Relaxed structures: ScGe2SbTe5

In ScGe2SbTe5, every Te atom was replaced by S or Se. Each began in the structure of ScGe2SbTe5, and the atoms and the lattice relaxed within its symmetry.

ScGe2SbTe5 (Cm), relaxed in HSE06 (our DFT code):
{"group": "Cm", "cell": {"a": 13.45, "b": 5.989, "c": 9.428, "beta": 133.86}, "sites": [["Ge", "2a", 0.2756, 0, 0.1779], ["Ge", "2a", 0.4801, 0, 0.9946], ["Sb", "2a", 0.3789, 0.5, 0.5567], ["Sc", "2a", 0.1188, 0, 0.4277], ["Te", "2a", 0.0175, 0, 0.0313], ["Te", "2a", 0.1029, 0.5, 0.3979], ["Te", "2a", 0.2116, 0, 0.8107], ["Te", "2a", 0.3162, 0.5, 0.203], ["Te", "2a", 0.3984, 0, 0.6002]]}

ScGe2SbTe5 (Cm), relaxed in r2SCAN (our DFT code):
{"group": "Cm", "cell": {"a": 13.48, "b": 6.006, "c": 9.475, "beta": 133.7}, "sites": [["Ge", "2a", 0.2743, 0, 0.1693], ["Ge", "2a", 0.4799, 0, 0.9944], ["Sb", "2a", 0.3777, 0.5, 0.5563], ["Sc", "2a", 0.1187, 0, 0.4281], ["Te", "2a", 0.0189, 0, 0.0337], ["Te", "2a", 0.1018, 0.5, 0.398], ["Te", "2a", 0.2117, 0, 0.8112], ["Te", "2a", 0.3173, 0.5, 0.2041], ["Te", "2a", 0.3998, 0, 0.6049]]}

ScGe2SbTe5 (Cm), relaxed in ωB97X (VASP):
{"group": "Cm", "cell": {"a": 13.63, "b": 6.076, "c": 9.53, "beta": 130.91}, "sites": [["Ge", "2a", 0.2663, 0, 0.1486], ["Ge", "2a", 0.466, 0, 0.9633], ["Sb", "2a", 0.3648, 0.5, 0.5477], ["Sc", "2a", 0.1202, 0, 0.4307], ["Te", "2a", 0.0311, 0, 0.0499], ["Te", "2a", 0.1139, 0.5, 0.4164], ["Te", "2a", 0.2172, 0, 0.8158], ["Te", "2a", 0.3315, 0.5, 0.2272], ["Te", "2a", 0.389, 0, 0.6004]]}

ScGe2SbTe5 (Cm), relaxed in optB88-vdW (CP2K):
{"group": "Cm", "cell": {"a": 13.655, "b": 6.112, "c": 9.584, "beta": 133.99}, "sites": [["Ge", "2a", 0.2723, 0, 0.172], ["Ge", "2a", 0.4837, 0, 0.003], ["Sb", "2a", 0.3808, 0.5, 0.5565], ["Sc", "2a", 0.1198, 0, 0.4282], ["Te", "2a", 0.0134, 0, 0.0311], ["Te", "2a", 0.1037, 0.5, 0.4048], ["Te", "2a", 0.2086, 0, 0.8027], ["Te", "2a", 0.3175, 0.5, 0.1983], ["Te", "2a", 0.4001, 0, 0.6033]]}

ScGe2SbS5 (Cm), relaxed in PBEsol (our DFT code):
{"group": "Cm", "cell": {"a": 12.005, "b": 5.32, "c": 8.511, "beta": 134.39}, "sites": [["Ge", "2a", 0.288, 0, 0.198], ["Ge", "2a", 0.4862, 0, 0.0082], ["S", "2a", 0.0162, 0, 0.03], ["S", "2a", 0.0932, 0.5, 0.3797], ["S", "2a", 0.2008, 0, 0.7841], ["S", "2a", 0.317, 0.5, 0.2187], ["S", "2a", 0.3829, 0, 0.5789], ["Sb", "2a", 0.4124, 0.5, 0.5964], ["Sc", "2a", 0.1033, 0, 0.406]]}

ScGe2SbS5 (Cm), relaxed in r2SCAN (our DFT code):
{"group": "Cm", "cell": {"a": 12.358, "b": 5.387, "c": 8.727, "beta": 133.36}, "sites": [["Ge", "2a", 0.0671, 0, 0.7882], ["Ge", "2a", 0.4633, 0, 0.9769], ["S", "2a", 0.082, 0.5, 0.7573], ["S", "2a", 0.2238, 0, 0.6352], ["S", "2a", 0.3172, 0.5, 0.4383], ["S", "2a", 0.4397, 0, 0.2414], ["S", "2a", 0.4735, 0.5, 0.9613], ["Sb", "2a", 0.3278, 0, 0.3971], ["Sc", "2a", 0.2055, 0.5, 0.6042]]}

ScGe2SbS5 (Cm), relaxed in optB88-vdW (CP2K):
{"group": "Cm", "cell": {"a": 12.327, "b": 5.442, "c": 8.782, "beta": 134.18}, "sites": [["Ge", "2a", 0.2845, 0, 0.2039], ["Ge", "2a", 0.4892, 0, 0.0202], ["S", "2a", 0.0142, 0, 0.0347], ["S", "2a", 0.0912, 0.5, 0.3755], ["S", "2a", 0.1967, 0, 0.7659], ["S", "2a", 0.3238, 0.5, 0.2287], ["S", "2a", 0.3755, 0, 0.5673], ["Sb", "2a", 0.4236, 0.5, 0.6032], ["Sc", "2a", 0.1015, 0, 0.4006]]}

ScGe2SbSe5 (Cm), relaxed in PBEsol (our DFT code):
{"group": "Cm", "cell": {"a": 12.45, "b": 5.555, "c": 8.774, "beta": 134.25}, "sites": [["Ge", "2a", 0.2821, 0, 0.1822], ["Ge", "2a", 0.4865, 0, 0.0043], ["Sb", "2a", 0.397, 0.5, 0.5779], ["Sc", "2a", 0.1103, 0, 0.4171], ["Se", "2a", 0.0149, 0, 0.0283], ["Se", "2a", 0.0989, 0.5, 0.3945], ["Se", "2a", 0.2052, 0, 0.7983], ["Se", "2a", 0.3131, 0.5, 0.2031], ["Se", "2a", 0.3921, 0, 0.5942]]}

ScGe2SbSe5 (Cm), relaxed in r2SCAN (our DFT code):
{"group": "Cm", "cell": {"a": 12.629, "b": 5.624, "c": 8.866, "beta": 133.48}, "sites": [["Ge", "2a", 0.2737, 0, 0.1685], ["Ge", "2a", 0.4759, 0, 0.9904], ["Sb", "2a", 0.3828, 0.5, 0.5625], ["Sc", "2a", 0.1163, 0, 0.4251], ["Se", "2a", 0.0219, 0, 0.0386], ["Se", "2a", 0.1059, 0.5, 0.3988], ["Se", "2a", 0.2103, 0, 0.8057], ["Se", "2a", 0.3222, 0.5, 0.2143], ["Se", "2a", 0.3912, 0, 0.5962]]}

ScGe2SbSe5 (Cm), relaxed in ωB97X (VASP):
{"group": "Cm", "cell": {"a": 13.158, "b": 5.697, "c": 9.556, "beta": 133.41}, "sites": [["Ge", "2a", 0.0054, 0.5, 0.0528], ["Ge", "2a", 0.271, 0, 0.2113], ["Sb", "2a", 0.4366, 0.5, 0.5945], ["Sc", "2a", 0.1019, 0, 0.3941], ["Se", "2a", 0.0151, 0, 0.0484], ["Se", "2a", 0.0879, 0.5, 0.3663], ["Se", "2a", 0.185, 0, 0.7379], ["Se", "2a", 0.3271, 0.5, 0.245], ["Se", "2a", 0.37, 0, 0.5496]]}

ScGe2SbSe5 (Cm), relaxed in optB88-vdW (CP2K):
{"group": "Cm", "cell": {"a": 12.846, "b": 5.702, "c": 9.063, "beta": 134.51}, "sites": [["Ge", "2a", 0.2797, 0, 0.1935], ["Ge", "2a", 0.4896, 0, 0.0187], ["Sb", "2a", 0.4092, 0.5, 0.5846], ["Sc", "2a", 0.108, 0, 0.4111], ["Se", "2a", 0.0111, 0, 0.0272], ["Se", "2a", 0.0997, 0.5, 0.3927], ["Se", "2a", 0.2007, 0, 0.7812], ["Se", "2a", 0.3168, 0.5, 0.2077], ["Se", "2a", 0.3851, 0, 0.5832]]}
